Relaxed structures: Ga6AlAs6Sb

Hydrostatic pressure was applied to Ga6AlAs6Sb. The atoms and the lattice relaxed at each pressure.

Ga6AlAs6Sb (Cm), at 1 GPa, relaxed in PBEsol (GPAW):
{"group": "Cm", "cell": {"a": 13.418, "b": 4.052, "c": 12.143, "beta": 95.75}, "sites": [["Al", "2a", 0.2834, 0, 0.1565], ["As", "2a", 0.0382, 0.5, 0.8895], ["As", "2a", 0.1053, 0, 0.182], ["As", "2a", 0.177, 0.5, 0.4621], ["As", "2a", 0.2495, 0, 0.7421], ["As", "2a", 0.3928, 0, 0.3297], ["As", "2a", 0.4652, 0.5, 0.6095], ["Ga", "2a", 0.0099, 0, 0.9979], ["Ga", "2a", 0.0681, 0.5, 0.2862], ["Ga", "2a", 0.1412, 0, 0.5669], ["Ga", "2a", 0.2118, 0.5, 0.8451], ["Ga", "2a", 0.3567, 0.5, 0.4341], ["Ga", "2a", 0.4287, 0, 0.714], ["Sb", "2a", 0.3221, 0.5, 0.0345]]}

Ga6AlAs6Sb (Cm), at 2 GPa, relaxed in PBEsol (GPAW):
{"group": "Cm", "cell": {"a": 13.359, "b": 4.033, "c": 12.09, "beta": 95.75}, "sites": [["Al", "2a", 0.2834, 0, 0.1566], ["As", "2a", 0.0382, 0.5, 0.8895], ["As", "2a", 0.1052, 0, 0.182], ["As", "2a", 0.1769, 0.5, 0.462], ["As", "2a", 0.2495, 0, 0.7419], ["As", "2a", 0.3928, 0, 0.3299], ["As", "2a", 0.4652, 0.5, 0.6097], ["Ga", "2a", 0.01, 0, 0.9979], ["Ga", "2a", 0.068, 0.5, 0.2861], ["Ga", "2a", 0.1412, 0, 0.5667], ["Ga", "2a", 0.2119, 0.5, 0.845], ["Ga", "2a", 0.3567, 0.5, 0.4343], ["Ga", "2a", 0.4287, 0, 0.7141], ["Sb", "2a", 0.3221, 0.5, 0.0344]]}

Ga6AlAs6Sb (Cm), at 4 GPa, relaxed in PBEsol (GPAW):
{"group": "Cm", "cell": {"a": 13.249, "b": 4.0, "c": 11.991, "beta": 95.75}, "sites": [["Al", "2a", 0.2835, 0, 0.1568], ["As", "2a", 0.0383, 0.5, 0.8896], ["As", "2a", 0.1052, 0, 0.1819], ["As", "2a", 0.1768, 0.5, 0.4617], ["As", "2a", 0.2495, 0, 0.7417], ["As", "2a", 0.3929, 0, 0.3302], ["As", "2a", 0.4653, 0.5, 0.6099], ["Ga", "2a", 0.0102, 0, 0.9978], ["Ga", "2a", 0.0678, 0.5, 0.2859], ["Ga", "2a", 0.1411, 0, 0.5664], ["Ga", "2a", 0.2119, 0.5, 0.8448], ["Ga", "2a", 0.3567, 0.5, 0.4346], ["Ga", "2a", 0.4287, 0, 0.7143], ["Sb", "2a", 0.3222, 0.5, 0.0343]]}
